Relaxed structures: Cu2InAlS3Se

In Cu2InAlS3Se, every In atom was replaced by Sc, Ga or Tl. Each began in the structure of Cu2InAlS3Se, and the atoms and the lattice relaxed within its symmetry.

Cu2InAlS3Se (P1), relaxed in LDA (VASP):
8
Lattice="5.3852 0.0021 0 -0.0224 5.397 -0.0014 -2.6916 -2.6754 5.4039" pbc="T T T"
Cu 0.011 0.003 0.004
S 1.185 1.515 1.212
S 4.02 4.041 1.212
In 2.644 0.113 2.623
Cu -0.166 2.703 2.556
Se 1.177 -1.39 4.068
S -1.343 1.526 4.071
Al -0.117 0.136 5.369

Cu2InAlS3Se (P1), relaxed in r2SCAN+D3(BJ)+SOC (our DFT code):
8
Lattice="5.4424 0.0027 -0.001 -0.022 5.4492 -0.0013 -2.7214 -2.7015 5.4458" pbc="T T T"
Cu 0.012 0.004 0.008
S 1.227 1.538 1.22
S 4.033 4.075 1.217
In 2.671 0.114 2.643
Cu -0.171 2.726 2.573
Se 1.184 -1.375 4.099
S -1.354 1.513 4.107
Al -0.117 0.136 5.409

Cu2InAlS3Se (P1), relaxed in PBEsol0+SOC (our DFT code):
8
Lattice="5.4458 0.0048 -0.0031 -0.0199 5.4466 -0.0023 -2.7263 -2.7022 5.4318" pbc="T T T"
Cu 0.006 0.007 0.001
S 1.247 1.53 1.221
S 4.018 4.082 1.216
In 2.671 0.111 2.638
Cu -0.164 2.731 2.57
Se 1.188 -1.361 4.084
S -1.362 1.493 4.087
Al -0.12 0.133 5.394

Cu2InAlS3Se (P1), relaxed in vdW-DF-cx (SIESTA):
8
Lattice="5.4961 0.0009 -0.0019 -0.024 5.4937 0.0011 -2.7483 -2.7201 5.5148" pbc="T T T"
Cu 0.029 -0.003 0.02
S 1.226 1.553 1.237
S 4.084 4.114 1.232
Cu -0.188 2.74 2.594
In 2.697 0.116 2.678
Se 1.193 -1.399 4.154
S -1.37 1.545 4.159
Al -0.119 0.143 5.476

Cu2ScAlS3Se (P1), relaxed in PBEsol (our DFT code):
8
Lattice="5.2493 -0.0532 0.0941 -0.0774 5.4192 0.0455 -2.5011 -2.611 5.4734" pbc="T T T"
Cu 5.128 -0.002 0.153
S 1.155 1.464 1.3
S 3.852 3.912 1.383
Sc 2.807 0.235 2.619
Cu -0.153 2.686 2.7
Se 1.3 -1.281 4.072
S -1.312 1.569 4.271
Al -0.024 0.154 5.464

Cu2ScAlS3Se (P1), relaxed in HSE06 (our DFT code):
8
Lattice="5.4183 -0.0188 0.0295 -0.0434 5.4901 0.0106 -2.6684 -2.6991 5.5507" pbc="T T T"
Cu 5.383 0.003 0.053
S 1.259 1.529 1.269
S 3.953 4.058 1.293
Sc 2.734 0.153 2.668
Cu -0.168 2.739 2.676
Se 1.239 -1.308 4.154
S -1.358 1.485 4.228
Al -0.088 0.135 5.518

Cu2ScAlS3Se (P1), relaxed in PBEsol0+SOC (our DFT code):
8
Lattice="5.3318 -0.0239 0.0414 -0.0481 5.4282 0.0162 -2.6108 -2.6601 5.5053" pbc="T T T"
Cu 5.282 0.003 0.07
S 1.216 1.503 1.267
S 3.907 3.996 1.301
Sc 2.717 0.165 2.646
Cu -0.161 2.706 2.666
Se 1.238 -1.303 4.117
S -1.336 1.498 4.21
Al -0.076 0.137 5.477

Cu2GaAlS3Se (P1), relaxed in PBEsol0+SOC (our DFT code):
8
Lattice="5.3633 0.012 -0.0097 -0.0124 5.3494 -0.0094 -2.6952 -2.6648 5.2864" pbc="T T T"
Cu -0.009 5.345 -0.003
S 1.298 1.424 1.247
S 3.893 4.096 1.234
Cu -0.158 2.684 2.497
Ga 2.626 0.111 2.558
Se 1.246 -1.272 3.908
S -1.422 1.392 3.901
Al -0.129 0.122 5.244

Cu2TlAlS3Se (P1), relaxed in LDA (VASP):
8
Lattice="5.4308 -0.0029 0.0018 -0.0276 5.4313 0.0015 -2.7101 -2.687 5.443" pbc="T T T"
S 1.154 1.556 1.191
S 4.09 4.028 1.194
Cu -0.164 2.721 2.57
Tl 2.663 0.106 2.652
Se 1.15 -1.436 4.132
S -1.317 1.582 4.134
Cu -2.698 -2.682 5.44
Al -0.118 0.144 5.413

Cu2TlAlS3Se (P1), relaxed in r2SCAN+D3(BJ)+SOC (our DFT code):
8
Lattice="5.4856 -0.0012 0.0006 -0.0261 5.4843 0.0031 -2.7395 -2.7125 5.4784" pbc="T T T"
Cu 0.015 0.005 0.001
S 1.198 1.579 1.199
S 4.102 4.065 1.199
Cu -0.168 2.746 2.585
Tl 2.688 0.106 2.671
Se 1.157 -1.418 4.157
S -1.329 1.569 4.164
Al -0.119 0.146 5.447

Cu2TlAlS3Se (P1), relaxed in PBEsol0+SOC (our DFT code):
8
Lattice="5.4748 0.0041 -0.0029 -0.0208 5.4713 0.0002 -2.7402 -2.7116 5.4579" pbc="T T T"
S 1.228 1.56 1.206
S 4.067 4.081 1.202
Cu -0.163 2.745 2.576
Tl 2.676 0.103 2.664
Se 1.166 -1.396 4.128
S -1.342 1.532 4.125
Al -0.121 0.141 5.424
Cu -2.727 -2.704 5.456

Cu2TlAlS3Se (P1), relaxed in vdW-DF-cx (SIESTA):
8
Lattice="5.5448 -0.0052 0.0011 -0.0305 5.5326 0.0064 -2.7666 -2.7311 5.5698" pbc="T T T"
Cu 0.026 -0.001 0.011
S 1.188 1.599 1.214
S 4.162 4.093 1.215
Cu -0.182 2.761 2.623
Tl 2.723 0.111 2.713
Se 1.163 -1.444 4.236
S -1.338 1.611 4.244
Al -0.121 0.154 5.538

Cu2GaAlS3Se (P1), held on the lattice of Cu2InAlS3Se, relaxed in r2SCAN (our DFT code):
8
Lattice="5.4739 0.0026 -0.0005 -0.0223 5.4795 -0.0009 -2.7366 -2.716 5.4732" pbc="T T T"
Cu -0.012 5.472 0.005
S 1.326 1.461 1.295
S 3.964 4.183 1.292
Cu -0.163 2.752 2.587
Ga 2.686 0.114 2.656
Se 1.275 -1.288 4.059
S -1.443 1.429 4.051
Al -0.125 0.138 5.439

Cu2GaAlS3Se (P1), held on the lattice of Cu2InAlS3Se, relaxed in PBEsol (our DFT code):
8
Lattice="5.4309 0.0013 0.0001 -0.0234 5.4407 -0.0007 -2.7139 -2.6958 5.4458" pbc="T T T"
Cu -0.012 5.432 0.005
S 1.282 1.447 1.29
S 3.965 4.153 1.288
Ga 2.666 0.114 2.643
Cu -0.163 2.732 2.574
Se 1.266 -1.311 4.039
S -1.433 1.453 4.03
Al -0.124 0.139 5.413

Cu2GaAlS3Se (P1), held on the lattice of Cu2InAlS3Se, relaxed in HSE06 (our DFT code):
8
Lattice="5.519 0.0049 -0.0042 -0.0202 5.5145 -0.0017 -2.764 -2.7353 5.4844" pbc="T T T"
S 1.372 1.47 1.297
S 3.963 4.211 1.29
Cu -0.159 2.774 2.602
Ga 2.707 0.113 2.658
Se 1.283 -1.269 4.064
S -1.458 1.403 4.058
Al -0.129 0.134 5.448
Cu -2.781 2.779 5.48

Cu2GaAlS3Se (P1), held on the lattice of Cu2InAlS3Se, relaxed in PBEsol0+SOC (our DFT code):
8
Lattice="5.446 0.0048 -0.0031 -0.02 5.4467 -0.0022 -2.7264 -2.7022 5.4317" pbc="T T T"
S 1.333 1.447 1.287
S 3.932 4.163 1.282
Ga 2.672 0.112 2.633
Cu -0.157 2.739 2.576
Se 1.27 -1.272 4.022
S -1.442 1.406 4.015
Al -0.126 0.133 5.396
Cu -2.744 2.743 5.429
